Crystal record: Cu4SnBi (F-43m)

Cu4SnBi was derived from Ag4SnBi (F-43m) by replacing Ag by Cu.

Structure relaxed by r2SCAN in our DFT code. Relaxed separately: the hybrid HSE06 (our DFT code), PBEsol (our DFT code) and the machine-learned potential PET-MAD-S 1.6.

Computing times, on virtual CPUs of a shared AMD EPYC server
Method | k-points | One run
r2SCAN (our DFT code) | 8×8×8 | 44 s on 1 CPU
PBEsol (our DFT code) | 8×8×8 | 26 s on 1 CPU
r2SCAN-L (VASP) | 8×8×8 | not given
r2SCAN+SOC (our DFT code) | 8×8×8 | 76 s on 1 CPU
HISS (our DFT code) | 7×7×7 | 46 s on 6 CPUs
HSE06 (our DFT code) | 7×7×7 | 44 s on 6 CPUs
PET-MAD-S 1.6 | n/a | under 1 s on 1 CPU
One run is the wall time to compute the 6-atom cell from scratch, at fixed geometry with those k-points, plus any analysis of its bands, orbitals and charges, which differs between methods.

HSE06 tends to make a metal's bands too wide and its moments too large, so a GGA is often nearer to measurement. The density of states is a broadened average over interpolated bands, and can be 20% or more from the value at the Fermi level itself.

Property | r2SCAN | HSE06 | PBEsol | PET-MAD-S 1.6
Formation energy (eV/atom) | 0.193 | 0.103 | 0.106 | 0.182
Volume per atom (Å³) | 16.21 | 16.70 | 15.92 | 16.22
Bulk modulus (GPa) | n/a | 89 | 109 | 92
Density of states at E_F (states/eV per atom) | 0.31 | 0.39 | 0.32 | n/a
Highest phonon at Γ (cm⁻¹) | 229 | n/a | 238 | 216

It has no band gap in r2SCAN. It has none in HISS or HSE06 either.

At 0 K, r2SCAN finds no imaginary vibration at the zone centre. In r2SCAN it is unstable against its elements.

The crystal is cubic (F-43m). Its primitive cell in extended XYZ format, in Å:
6
Lattice="0 3.65 3.65 3.65 0 3.65 3.65 3.65 0" pbc="T T T"
Cu 4.565 2.735 4.565
Cu 4.565 4.565 2.735
Cu 2.735 2.735 2.735
Cu 2.735 4.565 4.565
Sn 0 0 0
Bi 5.475 5.475 5.475